Crystal record: GaBAsSb (R3m)

GaBAsSb was derived from InBAsSb (R3m; itself made from InAs by substitution) by replacing In by Ga.

The geometry is from PBE (VASP, 520 eV cutoff) under symmetry constraints. Single-point runs followed with the hybrid HSE06 (VASP). Values from the machine-learned potential PET-OMAD-S follow a separate relaxation.

Computing times, on virtual CPUs of a shared server
Method | k-points | One run
PBE (VASP) | 9×9×9 | not given
r2SCAN+D3(BJ) (GPAW) | 9×9×9 | 8 min on 2 CPUs
HSE06 (VASP) | 5×5×5 | not given
PET-OMAD-S | n/a | under 1 s on 1 CPU
One run is the wall time to compute the 4-atom cell from scratch, at fixed geometry with those k-points, plus any analysis of its bands, orbitals and charges, which differs between methods.

The hardness isn't simulated, but is estimated as 0.151 times the shear modulus, by Teter's empirical rule. In tests on known covalent crystals, that was typically within 20% of the measured hardness, and at times 50% off. It leaves out the hardening of real samples by alloying, dopants and other defects.

The crystal is trigonal (R3m). Its primitive cell in extended XYZ format, in Å:
4
Lattice="1.9441 3.3673 0 -1.9441 3.3673 0 0 -2.2449 6.4355" pbc="T T T"
B 0 4.49 4.135
As 0 4.49 6.23
Ga 0 2.245 0.72
Sb 0 2.245 3.394

Ga has 3 As at 2.43 and 1 Sb at 2.67 Å; B has 1 As at 2.09 and 3 Sb at 2.36 Å.

At 0 K, PBE finds no imaginary vibration at the zone centre. In PBE it is unstable against its elements.

Property | PBE | HSE06 | PET-OMAD-S
Band gap (eV) | 0.69 | 1.30 | n/a
Formation energy (eV/atom) | 0.065 | n/a | 0.067
Volume per atom (Å³) | 21.06 | n/a | 20.19
Bulk modulus (GPa) | 74 | n/a | 79
Vickers hardness estimate (GPa) | 8.4 | n/a | 7.3
Harmonic-mean hole mass (m_e) | 0.13 | n/a | n/a

In PBE the gap is nearly direct; the valence edge is mainly As p and Sb p.